Crystal record: Rb2TiClBr5 (I4mm)

Rb2TiClBr5 was modelled from Rb2ZrClBr5 (I4mm) by replacing Zr by Ti.

How was it computed?
The geometry is from HSE06 (VASP, 450 eV cutoff) under symmetry constraints. Single-point runs followed with the hybrid r2SCAN0 (VASP). Values from r2SCAN (VASP) and the machine-learned potential PET-OMAD-S follow a separate relaxation.

Computing times, on virtual CPUs of a shared Intel Xeon server
Method | k-points | One run
HSE06 (VASP) | 2×2×2 | 5.7 min on 2 CPUs
r2SCAN (VASP) | 5×5×5 | 6 min on 1 CPU
r2SCAN0 (VASP) | 3×3×3 | 3.8 min on 8 CPUs
PET-OMAD-S | n/a | under 1 s on 1 CPU
One run is the wall time to compute the 9-atom cell from scratch, at fixed geometry with those k-points, plus any analysis of its bands, orbitals and charges, which differs between methods. Semilocal runs correct the energies, forces and stresses of HSE06 (VASP) for a coarse k-mesh, and a single run's time leaves them out.

The formation energy's elemental references include the Br2 molecule. Optical values are for the mean permittivity over polarisations, from direct transitions, broadened by 0.1 eV or more, and lack excitons, local fields and phonons. They have a k-mesh of their own (8×8×8), which can leave them a few per cent off. For r2SCAN0 they come from the transitions of r2SCAN, all moved by the difference between the direct gaps, which can jump by a few tenths of an eV where that gap changes its k-point or its bands. For HSE06 they come from its own bands, often on a coarser mesh. The onset of absorption is not the band gap. In tests on known crystals, it was typically 23% too low in PBEsol and 8% too low in r2SCAN, but 9% too high with the hybrid HSE06. In tests on transparent crystals, the index at 589 nm was typically 11% too high in PBEsol and 6% too high in r2SCAN, and 3 or 4% off with the hybrid HSE06. In tests on known crystals, the index and extinction at 193 nm were typically 0.1 off, and at times 0.6. A method whose gap is too narrow can find absorption in a crystal that is really transparent at that wavelength. r2SCAN0 is a global hybrid on r2SCAN. r2SCAN0 typically makes a semiconductor's gap 0.7 eV too wide. The HSE06 k-mesh is coarse, which can put its gap about 0.05 eV off.

What does the calculation predict?
Property | HSE06 | r2SCAN | PET-OMAD-S | r2SCAN0
Band gap (eV) | 2.73 | 1.75 | n/a | 3.71
Formation energy (eV/atom) | −1.732 | −1.882 | −1.662 | n/a
Volume per atom (Å³) | 33.25 | 31.92 | 30.69 | n/a
Onset of strong absorption (10 per μm), in eV | 3.13 | 2.17 | n/a | 4.03
Reflectance at 589 nm (%) | 11.5 | 21.8 | n/a | 10.1
Refractive index at 589 nm | 2.03 | 2.71 | n/a | 1.93
Extinction coefficient at 193 nm | 0.35 | 0.40 | n/a | 0.96
Bulk modulus (GPa) | n/a | n/a | 14 | n/a

In HSE06 the gap is nearly direct; the valence edge is mainly Br p; the conduction edge is mainly Ti d.

What is known of its stability?
At 0 K, PBEsol in the program VASP finds a vibration that is very soft or unstable.

Where are the atoms?
Tetragonal, I4mm (No. 107), with a = 7.537 Å, c = 10.534 Å
Cl 2a (0, 0, 0.9718)
Br 2a (0, 0, 0.5138), 8c (0.264, 0.264, 0.2494)
Rb 4b (0, 1/2, 0.4994)
Ti 2a (0, 0, 0.7522)

Ti has 5 Br at 2.51 and 1 Cl at 2.31 Å.